Relaxed structures: BeTe

The amount of S in BeTe was varied, by putting it in place of one Te atom in cells of 54, 32 and 16 atoms. In each cell the atoms and the lattice relaxed.

BeTe (F-43m), relaxed in BLYP+D3(BJ)-ATM (our DFT code):
{"group": "F-43m", "cell": {"a": 5.567}, "sites": [["Be", "4a", 0, 0, 0], ["Te", "4c", 0.25, 0.25, 0.25]]}

BeTe (F-43m), relaxed in r2SCAN+D3(BJ) (our DFT code):
{"group": "F-43m", "cell": {"a": 5.621}, "sites": [["Be", "4a", 0, 0, 0], ["Te", "4c", 0.25, 0.25, 0.25]]}

S substituting for Te in BeTe (F-43m), 6.25% S, relaxed in HSE06 (our DFT code):
{"group": "I-43m", "cell": {"a": 11.164}, "sites": [["Be", "8c", 0.1127, 0.1127, 0.8873], ["Be", "24g", 0.1254, 0.3734, 0.6266], ["S", "2a", 0, 0, 0], ["Te", "6b", 0, 0, 0.5], ["Te", "24g", 0.0002, 0.2468, 0.2468]]}

S substituting for Te in BeTe (F-43m), 6.25% S, relaxed in PBEsol (ABINIT):
{"group": "I-43m", "cell": {"a": 11.126}, "sites": [["Be", "8c", 0.1123, 0.1123, 0.8877], ["Be", "24g", 0.1254, 0.3733, 0.6267], ["S", "2a", 0, 0, 0], ["Te", "6b", 0, 0, 0.5], ["Te", "24g", 0, 0.2466, 0.7534]]}

S substituting for Te in BeTe (F-43m), 6.25% S, relaxed in r2SCAN (our DFT code):
{"group": "I-43m", "cell": {"a": 11.218}, "sites": [["Be", "8c", 0.1126, 0.1126, 0.8874], ["Be", "24g", 0.1255, 0.3734, 0.6266], ["S", "2a", 0, 0, 0], ["Te", "6b", 0, 0, 0.5], ["Te", "24g", 0.0001, 0.2468, 0.2468]]}

S substituting for Te in BeTe (F-43m), 6.25% S, relaxed in BLYP+D3(BJ)-ATM (our DFT code):
{"group": "I-43m", "cell": {"a": 11.039}, "sites": [["Be", "8c", 0.1124, 0.1124, 0.8876], ["Be", "24g", 0.1252, 0.3733, 0.6267], ["S", "2a", 0, 0, 0], ["Te", "6b", 0, 0, 0.5], ["Te", "24g", 0, 0.2466, 0.7534]]}

S substituting for Te in BeTe (F-43m), 6.25% S, relaxed in r2SCAN+D3(BJ) (our DFT code):
{"group": "I-43m", "cell": {"a": 11.147}, "sites": [["Be", "8c", 0.1126, 0.1126, 0.8874], ["Be", "24g", 0.1254, 0.3734, 0.6266], ["S", "2a", 0, 0, 0], ["Te", "6b", 0, 0, 0.5], ["Te", "24g", 0.0001, 0.2467, 0.2467]]}

S substituting for Te in BeTe (F-43m), 12.5% S, relaxed in HSE06 (our DFT code):
{"group": "F-43m", "cell": {"a": 11.078}, "sites": [["Be", "16e", 0.1245, 0.1245, 0.1245], ["Be", "16e", 0.1343, 0.1343, 0.6343], ["S", "4d", 0.25, 0.25, 0.75], ["Te", "4c", 0.25, 0.25, 0.25], ["Te", "24f", 0, 0, 0.2501]]}

S substituting for Te in BeTe (F-43m), 12.5% S, relaxed in PBEsol (ABINIT):
{"group": "F-43m", "cell": {"a": 11.04}, "sites": [["Be", "16e", 0.1245, 0.1245, 0.1245], ["Be", "16e", 0.1345, 0.1345, 0.6345], ["S", "4d", 0.25, 0.25, 0.75], ["Te", "4c", 0.25, 0.25, 0.25], ["Te", "24f", 0, 0, 0.2503]]}

S substituting for Te in BeTe (F-43m), 12.5% S, relaxed in r2SCAN (our DFT code):
{"group": "F-43m", "cell": {"a": 11.13}, "sites": [["Be", "16e", 0.1245, 0.1245, 0.1245], ["Be", "16e", 0.1343, 0.1343, 0.6343], ["S", "4d", 0.25, 0.25, 0.75], ["Te", "4c", 0.25, 0.25, 0.25], ["Te", "24f", 0, 0, 0.2501]]}

S substituting for Te in BeTe (F-43m), 12.5% S, relaxed in BLYP+D3(BJ)-ATM (our DFT code):
{"group": "F-43m", "cell": {"a": 10.954}, "sites": [["Be", "16e", 0.1245, 0.1245, 0.1245], ["Be", "16e", 0.1346, 0.1346, 0.6346], ["S", "4d", 0.25, 0.25, 0.75], ["Te", "4c", 0.25, 0.25, 0.25], ["Te", "24f", 0, 0, 0.2503]]}

S substituting for Te in BeTe (F-43m), 12.5% S, relaxed in r2SCAN+D3(BJ) (our DFT code):
{"group": "F-43m", "cell": {"a": 11.06}, "sites": [["Be", "16e", 0.1245, 0.1245, 0.1245], ["Be", "16e", 0.1344, 0.1344, 0.6344], ["S", "4d", 0.25, 0.25, 0.75], ["Te", "4c", 0.25, 0.25, 0.25], ["Te", "24f", 0, 0, 0.2502]]}
